Tetragonal BaCuTiO4 from first principles

The starting structure is that of Gd2CuO4 (I4/mmm), with Gd replaced by equal parts of Ba and Ti in one ordered arrangement.

Structure relaxed by PBEsol in the program VASP. Relaxed separately: the machine-learned potential MACE-MPA-0.

Computing times, on virtual CPUs of a shared server
Method | k-points | One run
PBEsol (VASP) | 11×11×11 | 4.1 min on 1 CPU
MACE-MPA-0 | n/a | under 1 s on 1 CPU
One run is the wall time to compute the 7-atom cell from scratch, at fixed geometry with those k-points, plus any analysis of its bands, orbitals and charges, which differs between methods.

A machine-learned potential finds that this structure, once disturbed, distorts and gains at least 280 meV per atom. The density of states is a broadened average over interpolated bands, and can be 20% or more from the value at the Fermi level itself. The k-mesh alone can make changes of about 3% in the density of states, so its trend here is hardly resolved.

The crystal is tetragonal (I4mm). Its primitive cell in POSCAR format:
BaCuTiO4
1.0
-3.7141 0 0
0 3.7141 0
1.857 -1.857 -6.3346
O Ti Cu Ba
4 1 1 1
Direct
0.0202 0.5202 0.0403
0.5202 0.0202 0.0403
0.7132 0.2132 0.4264
0.2132 0.7132 0.4264
0.6495 0.6495 0.299
0.0272 0.0272 0.0544
0.3566 0.3566 0.7132

Property | Method and value
Formation energy (eV/atom) | PBEsol gives −2.042, MACE-MPA-0 gives −2.073
Volume per atom (Å³) | PBEsol gives 12.48, MACE-MPA-0 gives 13.12
Density of states at E_F (states/eV per atom) | PBEsol gives 0.09

It has no band gap in PBEsol, and the states at the Fermi level are mainly Cu d and O p.

At 0 K, MACE-MPA-0 finds it unstable, with imaginary vibration at the zone centre (down to 284i cm⁻¹).